Tetragonal Sc3CoPd2 from first principles

The starting structure is a calculated one from the Alexandria database (agm002313731).

Structure relaxed by PBEsol in our DFT code. Also run on that structure: LDA+SOC (VASP). Relaxed separately: the hybrid HSE06 (our DFT code) and the machine-learned potential SevenNet-0.

Computing times, on virtual CPUs of a shared AMD EPYC server
Method | k-points | One run
PBEsol (our DFT code) | 12×12×4 | 54 s on 1 CPU
LDA+SOC (VASP) | 12×12×4 | not given
r2SCAN (our DFT code) | 12×12×4 | 49 s on 1 CPU
TASK (VASP) | 12×12×4 | not given
HSE06 (our DFT code) | 10×10×3 | 37 s on 8 CPUs
SevenNet-0 | n/a | under 1 s on 1 CPU
PBEsol+DMFT (w2dynamics) | 14×14×4 | not given
One run is the wall time to compute the 6-atom cell from scratch, at fixed geometry with those k-points, plus any analysis of its bands, orbitals and charges, which differs between methods. DMFT's k-points and times are for primitive cells, which can have fewer atoms, and one run covers its bands and all the iterations of its loop.

PBEsol: This metal's shear constants change too much with the k-mesh or smearing to give. HSE06 tends to make a metal's bands too wide and its moments too large, so a GGA is often nearer to measurement. The density of states is a broadened average over interpolated bands, and can be 20% or more from the value at the Fermi level itself. Bulk Sc3CoPd2 was computed with parallel spins. At its relaxed geometry under PBEsol, one antiparallel start ends within 15 meV per magnetic atom, so the true order is left open.

The crystal is tetragonal, P4/mmm (No. 123), with a = 3.154 Å, c = 9.930 Å. Its sites are Sc 1a (0, 0, 0), 2g (0, 0, 0.348); Co 1d (1/2, 1/2, 1/2); Pd 2h (1/2, 1/2, 0.171).

At 0 K, PBEsol finds no imaginary vibration at the zone centre.

Property | PBEsol | HSE06 | LDA+SOC | SevenNet-0
Formation energy (eV/atom) | −0.717 | −0.896 | n/a | −0.743
Spin moment per atom (μB) | 0.07 | 0.15 | 0.00 | n/a
Volume per atom (Å³) | 16.46 | 17.49 | n/a | 17.21
Bulk modulus (GPa) | 124 | n/a | n/a | 117
Density of states at E_F (states/eV per atom) | 0.57 | 0.41 | 0.69 | n/a
Highest phonon at Γ (cm⁻¹) | 278 | 249 | n/a | 194

It has no band gap in PBEsol. It has none in HSE06 either. Dynamical mean-field theory (PBEsol+DMFT in w2dynamics; U = 7.3 eV and J = 0.88 eV on Co d; U = 5.1 eV and J = 0.7 eV on Pd d) describes the paramagnet at 600 K. Such results depend on U and J. The paramagnet is a Fermi liquid. It has a mass enhancement of 1.3 and no large unscreened d moment.